Relaxed structures: BiSb3Te6

In BiSb3Te6, one Sb atom in 9 (site 2 of 3) was replaced by Sc or Ti. All runs used one cell of 30 atoms, in which the atoms and the lattice relaxed.

Sc substituting for Sb (site 2 of 3) in BiSb3Te6 (Cm), 1 in 9, relaxed in PBE+D3(BJ) (VASP):
30
Lattice="-0.0017 -7.4255 -0.0013 6.4298 3.7142 -0.0013 -2.1491 1.2408 20.025" pbc="T T T"
Sb 2.139 1.241 1.947
Sb -0.005 -2.481 1.958
Sb 4.288 -2.467 1.957
Te -0.001 -4.951 3.667
Te 2.144 -1.233 3.653
Te 4.284 2.474 3.653
Te 2.139 -3.711 6.261
Te -0.003 0.002 6.263
Te 4.283 0.003 6.257
Sb -0.002 -2.475 7.968
Sb 4.285 -2.473 7.967
Sb 2.14 1.24 7.967
Te 0.002 -4.952 9.898
Te 2.136 -1.238 9.905
Te 4.284 2.483 9.905
Bi 2.14 -3.713 11.996
Bi 0 0.003 11.998
Bi 4.282 0.003 11.994
Te -0.003 -2.476 13.773
Te 4.285 -2.472 13.771
Te 2.144 1.238 13.781
Te -0.104 -4.891 16.5
Te 2.23 -1.176 16.509
Te 4.277 2.37 16.509
Sb 2.135 -3.707 18.051
Sb -0.008 0.004 18.052
Sc 4.281 0.004 18.255
Te -0.078 -2.511 19.987
Te 4.278 -2.389 19.986
Te 2.207 1.201 19.985

Ti substituting for Sb (site 2 of 3) in BiSb3Te6 (Cm), 1 in 9, spin-polarized, relaxed in PBE+D3(BJ) (VASP):
30
Lattice="0.0034 -7.4097 -0.0004 6.4187 3.702 -0.0004 -2.1427 1.2371 19.882" pbc="T T T"
Sb -0.004 -2.468 1.903
Sb 4.277 -2.469 1.903
Sb 2.144 1.231 1.891
Te 0.003 -4.941 3.608
Te 2.143 -1.233 3.605
Te 4.277 2.465 3.605
Te 2.139 -3.704 6.198
Te -0.003 0.002 6.199
Te 4.279 -0.001 6.196
Sb 0.002 -2.469 7.912
Sb 4.281 -2.473 7.912
Sb 2.137 1.236 7.909
Te 0.002 -4.94 9.843
Te 2.141 -1.234 9.85
Te 4.278 2.467 9.85
Bi 2.14 -3.708 11.939
Bi 0.001 0.002 11.939
Bi 4.28 -0.002 11.965
Te 0.016 -2.464 13.729
Te 4.283 -2.488 13.728
Te 2.13 1.24 13.734
Te -0.182 -4.834 16.449
Te 2.319 -1.126 16.449
Te 4.273 2.259 16.449
Sb 2.141 -3.699 17.916
Sb -0.006 -0.003 17.916
Ti 4.28 -0.002 18.126
Te -0.115 -2.536 19.774
Te 4.281 -2.338 19.774
Te 2.249 1.171 19.77
